Relaxed structures: Sr2Mg5In3

One point defect at a time was put into Sr2Mg5In3: In-on-Mg antisite (site 1 of 4); In-on-Mg antisite (site 4 of 4); Sr interstitial. The perfect cell has 30 atoms. Its lattice was held, and the atoms relaxed.

Sr2Mg5In3 (P-4m2), relaxed in r2SCAN+rVV10:
{"group": "P-4m2", "cell": {"a": 4.657, "c": 13.091}, "sites": [["In", "1d", 0, 0, 0.5], ["In", "2g", 0, 0.5, 0.3626], ["Mg", "1a", 0, 0, 0], ["Mg", "1b", 0.5, 0.5, 0], ["Mg", "1c", 0.5, 0.5, 0.5], ["Mg", "2g", 0, 0.5, 0.1474], ["Sr", "2g", 0, 0.5, 0.7337]]}

A neutral In-on-Mg antisite (site 1 of 4) in Sr2Mg5In3 (P-4m2), 30-atom cell, relaxed in r2SCAN:
{"group": "C222", "cell": {"a": 6.628, "b": 19.883, "c": 13.084}, "sites": [["In", "2a", 0, 0, 0], ["In", "2d", 0, 0, 0.5], ["In", "4h", 0, 0.3341, 0.5], ["In", "4k", 0.25, 0.25, 0.363], ["In", "8l", 0.2491, 0.0828, 0.6389], ["Mg", "2b", 0, 0.5, 0], ["Mg", "2c", 0, 0.5, 0.5], ["Mg", "4g", 0, 0.1666, 0], ["Mg", "4g", 0, 0.3326, 0], ["Mg", "4h", 0, 0.1661, 0.5], ["Mg", "4k", 0.25, 0.25, 0.1468], ["Mg", "8l", 0.2464, 0.0826, 0.8556], ["Sr", "4k", 0.25, 0.25, 0.7357], ["Sr", "8l", 0.2484, 0.4162, 0.2633]]}

A neutral In-on-Mg antisite (site 1 of 4) in Sr2Mg5In3 (P-4m2), 30-atom cell, relaxed in PBEsol:
{"group": "C222", "cell": {"a": 6.552, "b": 19.658, "c": 13.068}, "sites": [["In", "2a", 0, 0, 0], ["In", "2d", 0, 0, 0.5], ["In", "4h", 0, 0.334, 0.5], ["In", "4k", 0.25, 0.25, 0.3624], ["In", "8l", 0.2492, 0.0828, 0.6392], ["Mg", "2b", 0, 0.5, 0], ["Mg", "2c", 0, 0.5, 0.5], ["Mg", "4g", 0, 0.166, 0], ["Mg", "4g", 0, 0.3329, 0], ["Mg", "4h", 0, 0.1661, 0.5], ["Mg", "4k", 0.25, 0.25, 0.1473], ["Mg", "8l", 0.2469, 0.0824, 0.8544], ["Sr", "4k", 0.25, 0.25, 0.7335], ["Sr", "8l", 0.2486, 0.4162, 0.2655]]}

A neutral Sr interstitial in Sr2Mg5In3 (P-4m2), 30-atom cell, relaxed in r2SCAN:
31
Lattice="-4.6865 -4.6865 0 -9.3731 4.6865 0 0 0 -13.0843" pbc="T T T"
Mg -7.181 -2.494 -12.265
Mg -4.838 -0.151 -12.264
Mg -9.524 2.192 -12.193
Sr -11.867 -0.151 -11.59
Mg -2.122 -0.537 -10.988
Mg -7.554 0.235 -10.988
Sr -4.882 -2.455 -9.333
Sr -4.794 2.152 -9.333
Sr -9.524 2.192 -8.812
In -11.867 -0.151 -8.242
In -7.182 -0.162 -8.177
In -2.493 -0.14 -8.177
Mg -2.63 -2.553 -6.369
Mg -7.181 -2.494 -6.411
In -9.561 -0.255 -6.368
In -4.838 -0.151 -6.411
In -0.114 -0.047 -6.368
Mg -7.046 2.25 -6.369
In -9.524 2.192 -4.76
In -4.871 -2.445 -4.467
In -4.805 2.143 -4.467
Sr -2.39 -0.253 -3.777
Sr -7.286 -0.05 -3.777
Sr -11.867 -0.151 -3.33
Mg -9.524 2.192 -1.953
Mg -5.56 -1.795 -1.697
Mg -4.115 1.493 -1.697
Mg -2.854 -2.033 -0.543
Mg -9.053 -0.503 -0.544
Mg -0.622 0.2 -0.544
Mg -6.821 1.731 -0.543

A neutral Sr interstitial in Sr2Mg5In3 (P-4m2), 30-atom cell, relaxed in PBEsol:
31
Lattice="-4.6332 -4.6332 0 -9.2668 4.6336 0 0 0 -13.0685" pbc="T T T"
Mg -9.416 2.168 -12.208
Mg -7.099 -2.466 -12.141
Mg -4.783 -0.149 -12.139
Sr -11.733 -0.149 -11.598
Mg -2.065 -0.564 -10.978
Mg -7.5 0.266 -10.978
Sr -4.814 -2.441 -9.29
Sr -4.751 2.142 -9.29
Sr -9.416 2.168 -8.809
In -11.733 -0.149 -8.264
In -7.088 -0.165 -8.177
In -2.478 -0.134 -8.177
Mg -7.099 -2.466 -6.382
Mg -2.615 -2.522 -6.368
In -9.45 -0.268 -6.372
In -4.783 -0.149 -6.375
In -0.115 -0.031 -6.372
Mg -6.951 2.223 -6.368
In -9.416 2.168 -4.785
In -4.82 -2.421 -4.387
In -4.746 2.122 -4.387
Sr -2.351 -0.263 -3.815
Sr -7.215 -0.036 -3.815
Sr -11.733 -0.149 -3.373
Mg -9.416 2.168 -1.983
Mg -5.612 -1.652 -1.617
Mg -3.954 1.354 -1.617
Mg -2.859 -2.01 -0.614
Mg -8.951 -0.536 -0.615
Mg -0.614 0.237 -0.615
Mg -6.707 1.711 -0.614

A neutral Sr interstitial in Sr2Mg5In3 (P-4m2), 30-atom cell, relaxed in r2SCAN+rVV10:
31
Lattice="-4.657 -4.657 0 -9.314 4.657 0 0 0 -13.0909" pbc="T T T"
Mg -7.136 -2.479 -12.262
Mg -4.807 -0.15 -12.257
Mg -9.464 2.178 -12.202
Sr -11.793 -0.15 -11.584
Mg -2.102 -0.537 -10.99
Mg -7.512 0.237 -10.99
Sr -4.847 -2.442 -9.334
Sr -4.767 2.142 -9.334
Sr -9.464 2.178 -8.822
In -11.793 -0.15 -8.244
In -7.135 -0.162 -8.183
In -2.479 -0.139 -8.183
Mg -7.136 -2.479 -6.412
Mg -2.611 -2.534 -6.373
In -9.498 -0.252 -6.372
In -4.807 -0.15 -6.412
In -0.117 -0.048 -6.372
Mg -7.003 2.233 -6.373
In -9.464 2.178 -4.761
In -4.841 -2.43 -4.465
In -4.773 2.13 -4.465
Sr -2.373 -0.252 -3.782
Sr -7.241 -0.048 -3.782
Sr -11.793 -0.15 -3.342
Mg -9.464 2.178 -1.957
Mg -5.538 -1.765 -1.697
Mg -4.076 1.465 -1.697
Mg -9.001 -0.507 -0.553
Mg -0.614 0.206 -0.553
Mg -2.841 -2.023 -0.549
Mg -6.773 1.722 -0.549
